Relaxed structures: WMoS4

Biaxial strain was applied to WMoS4 in the (001) plane. Positive strain is tensile. Indices refer to the conventional cell of the ordered crystal (Pm). The atoms and the rest of the lattice relaxed, so that the only stress is the imposed one.

WMoS4 (Pm), -2.4% biaxial strain in the (001) plane, relaxed in PBE+D3(BJ) (VASP):
{"group": "Pm", "cell": {"a": 5.548, "b": 3.109, "c": 12.041, "beta": 96.65}, "sites": [["Mo", "1b", 0.4553, 0.5, 0.999], ["Mo", "1b", 0.9506, 0.5, 0.4871], ["S", "1a", 0.1992, 0, 0.6077], ["S", "1a", 0.3679, 0, 0.1382], ["S", "1a", 0.6426, 0, 0.8776], ["S", "1a", 0.7967, 0, 0.3471], ["S", "1b", 0.1337, 0.5, 0.8467], ["S", "1b", 0.3003, 0.5, 0.3767], ["S", "1b", 0.7007, 0.5, 0.6379], ["S", "1b", 0.8612, 0.5, 0.1077], ["W", "1a", 0.0458, 0, 0.9864], ["W", "1a", 0.5461, 0, 0.4974]]}

WMoS4 (Pm), -1.2% biaxial strain in the (001) plane, relaxed in PBE+D3(BJ) (VASP):
{"group": "Pm", "cell": {"a": 5.616, "b": 3.147, "c": 11.889, "beta": 96.4}, "sites": [["Mo", "1b", 0.4536, 0.5, 0.9994], ["Mo", "1b", 0.9485, 0.5, 0.4865], ["S", "1a", 0.1971, 0, 0.6062], ["S", "1a", 0.3659, 0, 0.139], ["S", "1a", 0.6448, 0, 0.8788], ["S", "1a", 0.798, 0, 0.3461], ["S", "1b", 0.1354, 0.5, 0.8458], ["S", "1b", 0.3026, 0.5, 0.3782], ["S", "1b", 0.6989, 0.5, 0.6389], ["S", "1b", 0.8594, 0.5, 0.1065], ["W", "1a", 0.0476, 0, 0.986], ["W", "1a", 0.5482, 0, 0.4979]]}

WMoS4 (Pm), +1.2% biaxial strain in the (001) plane, relaxed in PBE+D3(BJ) (VASP):
{"group": "Pm", "cell": {"a": 5.753, "b": 3.224, "c": 11.572, "beta": 95.83}, "sites": [["Mo", "1b", 0.4504, 0.5, 0.999], ["Mo", "1b", 0.9459, 0.5, 0.487], ["S", "1a", 0.192, 0, 0.6042], ["S", "1a", 0.3626, 0, 0.1403], ["S", "1a", 0.6483, 0, 0.8804], ["S", "1a", 0.8043, 0, 0.3448], ["S", "1b", 0.1371, 0.5, 0.8438], ["S", "1b", 0.3088, 0.5, 0.3807], ["S", "1b", 0.6918, 0.5, 0.6409], ["S", "1b", 0.8561, 0.5, 0.1044], ["W", "1a", 0.0506, 0, 0.9857], ["W", "1a", 0.5521, 0, 0.4982]]}

WMoS4 (Pm), +2.4% biaxial strain in the (001) plane, relaxed in PBE+D3(BJ) (VASP):
{"group": "Pm", "cell": {"a": 5.822, "b": 3.262, "c": 11.426, "beta": 95.22}, "sites": [["Mo", "1b", 0.4482, 0.5, 0.9984], ["Mo", "1b", 0.9448, 0.5, 0.4875], ["S", "1a", 0.1878, 0, 0.6029], ["S", "1a", 0.3614, 0, 0.1408], ["S", "1a", 0.6501, 0, 0.8819], ["S", "1a", 0.8098, 0, 0.3444], ["S", "1b", 0.1374, 0.5, 0.843], ["S", "1b", 0.3136, 0.5, 0.382], ["S", "1b", 0.686, 0.5, 0.6416], ["S", "1b", 0.8542, 0.5, 0.1029], ["W", "1a", 0.0529, 0, 0.9861], ["W", "1a", 0.5539, 0, 0.4979]]}

WMoS4 (Pm), +2.4% biaxial strain in the (001) plane, other dimensions held, relaxed in PBE+D3(BJ) (VASP):
{"group": "Pm", "cell": {"a": 5.822, "b": 3.262, "c": 11.747, "beta": 96.38}, "sites": [["Mo", "1b", 0.4494, 0.5, 0.9985], ["Mo", "1b", 0.9447, 0.5, 0.4877], ["S", "1a", 0.1922, 0, 0.6011], ["S", "1a", 0.3663, 0, 0.1373], ["S", "1a", 0.6463, 0, 0.8835], ["S", "1a", 0.8045, 0, 0.3479], ["S", "1b", 0.1329, 0.5, 0.8466], ["S", "1b", 0.3089, 0.5, 0.3839], ["S", "1b", 0.6908, 0.5, 0.638], ["S", "1b", 0.8587, 0.5, 0.1012], ["W", "1a", 0.0519, 0, 0.9859], ["W", "1a", 0.5534, 0, 0.4976]]}
